Relaxed structures: Ba2Bi2O5

Biaxial strain was applied to Ba2Bi2O5 in the (001) plane. Positive strain is tensile. Indices refer to the conventional cell of the ordered crystal (P21/c). The atoms and the rest of the lattice relaxed, so that the only stress is the imposed one.

Ba2Bi2O5 (P21/c), -2.4% biaxial strain in the (001) plane, relaxed in r2SCAN (VASP):
{"group": "P2_1/c", "cell": {"a": 7.237, "b": 7.362, "c": 6.34, "beta": 101.91}, "sites": [["Ba", "4e", 0.1301, 0.5752, 0.2808], ["Bi", "4e", 0.3809, 0.1227, 0.2684], ["O", "2b", 0.5, 0, 0], ["O", "4e", 0.1919, 0.5901, 0.7306], ["O", "4e", 0.1964, 0.2215, 0.5393]]}

Ba2Bi2O5 (P21/c), -2.4% biaxial strain in the (001) plane, relaxed in PBE (VASP):
{"group": "P2_1/c", "cell": {"a": 7.389, "b": 7.316, "c": 6.538, "beta": 102.36}, "sites": [["Ba", "4e", 0.131, 0.5728, 0.2839], ["Bi", "4e", 0.3783, 0.1195, 0.2623], ["O", "2b", 0.5, 0, 0], ["O", "4e", 0.1845, 0.5916, 0.7105], ["O", "4e", 0.2037, 0.2103, 0.5412]]}

Ba2Bi2O5 (P21/c), -1.2% biaxial strain in the (001) plane, relaxed in r2SCAN (VASP):
{"group": "P2_1/c", "cell": {"a": 7.326, "b": 7.453, "c": 6.25, "beta": 101.21}, "sites": [["Ba", "4e", 0.1321, 0.5757, 0.2784], ["Bi", "4e", 0.3758, 0.1215, 0.2701], ["O", "2b", 0.5, 0, 0], ["O", "4e", 0.1886, 0.5887, 0.7366], ["O", "4e", 0.1937, 0.2258, 0.539]]}

Ba2Bi2O5 (P21/c), -1.2% biaxial strain in the (001) plane, relaxed in PBE (VASP):
{"group": "P2_1/c", "cell": {"a": 7.479, "b": 7.406, "c": 6.458, "beta": 101.66}, "sites": [["Ba", "4e", 0.1329, 0.5733, 0.2822], ["Bi", "4e", 0.3735, 0.1182, 0.2635], ["O", "2b", 0.5, 0, 0], ["O", "4e", 0.1811, 0.5901, 0.7136], ["O", "4e", 0.2019, 0.2137, 0.5414]]}

Ba2Bi2O5 (P21/c), +1.2% biaxial strain in the (001) plane, relaxed in r2SCAN (VASP):
{"group": "P2_1/c", "cell": {"a": 7.505, "b": 7.634, "c": 6.088, "beta": 100.14}, "sites": [["Ba", "4e", 0.1345, 0.5767, 0.2744], ["Bi", "4e", 0.3674, 0.1194, 0.2731], ["O", "2b", 0.5, 0, 0], ["O", "4e", 0.1841, 0.5866, 0.7489], ["O", "4e", 0.189, 0.2343, 0.5381]]}

Ba2Bi2O5 (P21/c), +1.2% biaxial strain in the (001) plane, relaxed in PBE (VASP):
{"group": "P2_1/c", "cell": {"a": 7.661, "b": 7.586, "c": 6.305, "beta": 100.59}, "sites": [["Ba", "4e", 0.135, 0.5739, 0.2789], ["Bi", "4e", 0.3655, 0.1159, 0.2659], ["O", "2b", 0.5, 0, 0], ["O", "4e", 0.1763, 0.5879, 0.7208], ["O", "4e", 0.1984, 0.22, 0.542]]}

Ba2Bi2O5 (P21/c), +2.4% biaxial strain in the (001) plane, relaxed in r2SCAN (VASP):
{"group": "P2_1/c", "cell": {"a": 7.595, "b": 7.724, "c": 6.014, "beta": 99.66}, "sites": [["Ba", "4e", 0.1349, 0.5772, 0.2727], ["Bi", "4e", 0.3636, 0.1185, 0.2744], ["O", "2b", 0.5, 0, 0], ["O", "4e", 0.1827, 0.5858, 0.7565], ["O", "4e", 0.1866, 0.2394, 0.5368]]}

Ba2Bi2O5 (P21/c), +2.4% biaxial strain in the (001) plane, relaxed in PBE (VASP):
{"group": "P2_1/c", "cell": {"a": 7.752, "b": 7.676, "c": 6.234, "beta": 100.16}, "sites": [["Ba", "4e", 0.1356, 0.574, 0.2773], ["Bi", "4e", 0.3621, 0.1149, 0.267], ["O", "2b", 0.5, 0, 0], ["O", "4e", 0.1744, 0.5869, 0.7242], ["O", "4e", 0.1971, 0.2228, 0.5422]]}

Ba2Bi2O5 (P21/c), +2.4% biaxial strain in the (001) plane, other dimensions held, relaxed in r2SCAN (VASP):
{"group": "P2_1/c", "cell": {"a": 7.594, "b": 7.724, "c": 6.172, "beta": 100.91}, "sites": [["Ba", "4e", 0.1346, 0.5776, 0.2745], ["Bi", "4e", 0.365, 0.1184, 0.2672], ["O", "2b", 0.5, 0, 0], ["O", "4e", 0.1801, 0.5839, 0.7339], ["O", "4e", 0.1927, 0.2288, 0.5368]]}

Ba2Bi2O5 (P21/c), +2.4% biaxial strain in the (001) plane, other dimensions held, relaxed in PBE (VASP):
{"group": "P2_1/c", "cell": {"a": 7.751, "b": 7.676, "c": 6.385, "beta": 101.34}, "sites": [["Ba", "4e", 0.1344, 0.5745, 0.2782], ["Bi", "4e", 0.3631, 0.1151, 0.2599], ["O", "2b", 0.5, 0, 0], ["O", "4e", 0.1736, 0.5857, 0.7103], ["O", "4e", 0.201, 0.2163, 0.5404]]}
